Relaxed structures: Ce2HfO6

A uniaxial stress strained Ce2HfO6 along [100]. Positive strain is tensile. Indices refer to the conventional cell of the ordered crystal (Immm). On the cubic axes of the simpler crystal in which Hf and Ce aren't told apart, [100] is of the type <110>. The atoms and the rest of the lattice relaxed, so that the only stress is the imposed one.

Ce2HfO6 (Immm), +1% uniaxial strain along [100], relaxed in PBEsol (VASP):
{"group": "Immm", "cell": {"a": 3.782, "b": 5.269, "c": 11.08}, "sites": [["Ce", "4i", 0, 0, 0.3356], ["Hf", "2a", 0, 0, 0], ["O", "4h", 0, 0.2677, 0.5], ["O", "8l", 0, 0.2431, 0.1589]]}

Ce2HfO6 (Immm), +2% uniaxial strain along [100], relaxed in PBEsol (VASP):
{"group": "Immm", "cell": {"a": 3.819, "b": 5.264, "c": 11.022}, "sites": [["Ce", "4i", 0, 0, 0.3354], ["Hf", "2a", 0, 0, 0], ["O", "4h", 0, 0.2681, 0.5], ["O", "8l", 0, 0.2439, 0.1588]]}

Ce2HfO6 (Immm), +3% uniaxial strain along [100], relaxed in PBEsol (VASP):
{"group": "Immm", "cell": {"a": 3.857, "b": 5.258, "c": 10.966}, "sites": [["Ce", "4i", 0, 0, 0.3352], ["Hf", "2a", 0, 0, 0], ["O", "4h", 0, 0.2685, 0.5], ["O", "8l", 0, 0.2446, 0.1587]]}

Ce2HfO6 (Immm), +3% uniaxial strain along [100], other dimensions held, relaxed in PBEsol (VASP):
{"group": "Immm", "cell": {"a": 3.857, "b": 5.275, "c": 11.14}, "sites": [["Ce", "4i", 0, 0, 0.3357], ["Hf", "2a", 0, 0, 0], ["O", "4h", 0, 0.2673, 0.5], ["O", "8l", 0, 0.2437, 0.1584]]}
